Relaxed structures: Ba2SrBr6

In Ba2SrBr6, every Br atom was replaced by Cl or I. Each began in the structure of Ba2SrBr6, and the atoms and the lattice relaxed within its symmetry.

Ba2SrBr6 (P-62m), relaxed in PBEsol (VASP):
{"group": "P-62m", "cell": {"a": 8.355, "c": 4.63}, "sites": [["Ba", "2c", "1/3", "2/3", 0], ["Br", "3f", 0, 0.2497, 0], ["Br", "3g", 0, 0.5935, 0.5], ["Sr", "1b", 0, 0, 0.5]]}

Ba2SrBr6 (P-62m), relaxed in vdW-DF3-opt2 (Quantum ESPRESSO):
{"group": "P-62m", "cell": {"a": 8.424, "c": 4.638}, "sites": [["Ba", "2c", "1/3", "2/3", 0], ["Br", "3f", 0, 0.2494, 0], ["Br", "3g", 0, 0.5936, 0.5], ["Sr", "1b", 0, 0, 0.5]]}

Ba2SrBr6 (P-62m), relaxed in r2SCAN+D3(BJ) (GPAW):
{"group": "P-62m", "cell": {"a": 8.465, "c": 4.67}, "sites": [["Ba", "2c", "1/3", "2/3", 0], ["Br", "3f", 0, 0.2489, 0], ["Br", "3g", 0, 0.5935, 0.5], ["Sr", "1b", 0, 0, 0.5]]}

Ba2SrBr6 (P-62m), relaxed in HSE06 (VASP):
{"group": "P-62m", "cell": {"a": 8.487, "c": 4.729}, "sites": [["Ba", "2c", "1/3", "2/3", 0], ["Br", "3f", 0, 0.2495, 0], ["Br", "3g", 0, 0.593, 0.5], ["Sr", "1b", 0, 0, 0.5]]}

Ba2SrCl6 (P-62m), relaxed in r2SCAN (VASP):
{"group": "P-62m", "cell": {"a": 8.036, "c": 4.485}, "sites": [["Ba", "2c", "1/3", "2/3", 0], ["Cl", "3f", 0, 0.2483, 0], ["Cl", "3g", 0, 0.5935, 0.5], ["Sr", "1b", 0, 0, 0.5]]}

Ba2SrCl6 (P-62m), relaxed in vdW-DF3-opt2 (Quantum ESPRESSO):
{"group": "P-62m", "cell": {"a": 7.97, "c": 4.426}, "sites": [["Ba", "2c", "1/3", "2/3", 0], ["Cl", "3f", 0, 0.2483, 0], ["Cl", "3g", 0, 0.5938, 0.5], ["Sr", "1b", 0, 0, 0.5]]}

Ba2SrCl6 (P-62m), relaxed in r2SCAN+D3(BJ) (GPAW):
{"group": "P-62m", "cell": {"a": 8.003, "c": 4.447}, "sites": [["Ba", "2c", "1/3", "2/3", 0], ["Cl", "3f", 0, 0.2477, 0], ["Cl", "3g", 0, 0.5937, 0.5], ["Sr", "1b", 0, 0, 0.5]]}

Ba2SrI6 (P-62m), relaxed in r2SCAN (VASP):
{"group": "P-62m", "cell": {"a": 9.199, "c": 5.033}, "sites": [["Ba", "2c", "1/3", "2/3", 0], ["I", "3f", 0, 0.2504, 0], ["I", "3g", 0, 0.5931, 0.5], ["Sr", "1b", 0, 0, 0.5]]}

Ba2SrI6 (P-62m), relaxed in PBEsol (VASP):
{"group": "P-62m", "cell": {"a": 9.015, "c": 4.919}, "sites": [["Ba", "2c", "1/3", "2/3", 0], ["I", "3f", 0, 0.251, 0], ["I", "3g", 0, 0.5941, 0.5], ["Sr", "1b", 0, 0, 0.5]]}

Ba2SrI6 (P-62m), relaxed in r2SCAN+D3(BJ) (GPAW):
{"group": "P-62m", "cell": {"a": 9.161, "c": 4.985}, "sites": [["Ba", "2c", "1/3", "2/3", 0], ["I", "3f", 0, 0.2502, 0], ["I", "3g", 0, 0.5934, 0.5], ["Sr", "1b", 0, 0, 0.5]]}

Ba2SrCl6 (P-62m), held on the lattice of Ba2SrBr6, relaxed in r2SCAN (VASP):
{"group": "P-62m", "cell": {"a": 8.493, "c": 4.707}, "sites": [["Ba", "2c", "1/3", "2/3", 0], ["Cl", "3f", 0, 0.2487, 0], ["Cl", "3g", 0, 0.5904, 0.5], ["Sr", "1b", 0, 0, 0.5]]}

Ba2SrCl6 (P-62m), held on the lattice of Ba2SrBr6, relaxed in PBEsol (VASP):
{"group": "P-62m", "cell": {"a": 8.356, "c": 4.63}, "sites": [["Ba", "2c", "1/3", "2/3", 0], ["Cl", "3f", 0, 0.2492, 0], ["Cl", "3g", 0, 0.5903, 0.5], ["Sr", "1b", 0, 0, 0.5]]}

Ba2SrCl6 (P-62m), held on the lattice of Ba2SrBr6, relaxed in r2SCAN+D3(BJ) (GPAW):
{"group": "P-62m", "cell": {"a": 8.465, "c": 4.67}, "sites": [["Ba", "2c", "1/3", "2/3", 0], ["Cl", "3f", 0, 0.2478, 0], ["Cl", "3g", 0, 0.5901, 0.5], ["Sr", "1b", 0, 0, 0.5]]}

Ba2SrCl6 (P-62m), held on the lattice of Ba2SrBr6, relaxed in HSE06 (VASP):
{"group": "P-62m", "cell": {"a": 8.487, "c": 4.729}, "sites": [["Ba", "2c", "1/3", "2/3", 0], ["Cl", "3f", 0, 0.2492, 0], ["Cl", "3g", 0, 0.5902, 0.5], ["Sr", "1b", 0, 0, 0.5]]}
